Relaxed structures: CuSe

In CuSe, every Se atom was replaced by O, S or Te. Each began in the structure of CuSe, and the atoms and the lattice relaxed within its symmetry.

CuTe (Fm-3m), relaxed in PBEsol (VASP):
{"group": "Fm-3m", "cell": {"a": 5.396}, "sites": [["Cu", "4a", 0, 0, 0], ["Te", "4b", 0, 0, 0.5]]}

CuS (Fm-3m), held on the lattice of CuSe, relaxed in PBEsol (VASP):
{"group": "Fm-3m", "cell": {"a": 5.052}, "sites": [["Cu", "4a", 0, 0, 0], ["S", "4b", 0, 0, 0.5]]}
